Relaxed structures: GeSi3

In GeSi3, a fraction x of the Ge atoms was replaced by Sn. Every composition used one cell of 8 atoms with 2 of these sites, and the atoms and the lattice relaxed.

SnGeSi6 (Amm2), relaxed in PBE (Quantum ESPRESSO):
{"group": "Amm2", "cell": {"a": 3.979, "b": 8.004, "c": 11.314}, "sites": [["Ge", "2b", 0.5, 0, 0.5764], ["Si", "2a", 0, 0, 0.9367], ["Si", "2b", 0.5, 0, 0.062], ["Si", "4d", 0, 0.2371, 0.8065], ["Si", "4e", 0.5, 0.2474, 0.189], ["Sn", "2a", 0, 0, 0.4339]]}

SnSi3 (Cmcm), relaxed in PBE (Quantum ESPRESSO):
{"group": "Cmcm", "cell": {"a": 8.223, "b": 11.65, "c": 3.976}, "sites": [["Si", "4c", 0, 0.0633, 0.75], ["Si", "8g", 0.2357, 0.1931, 0.75], ["Sn", "4c", 0, 0.4204, 0.25]]}
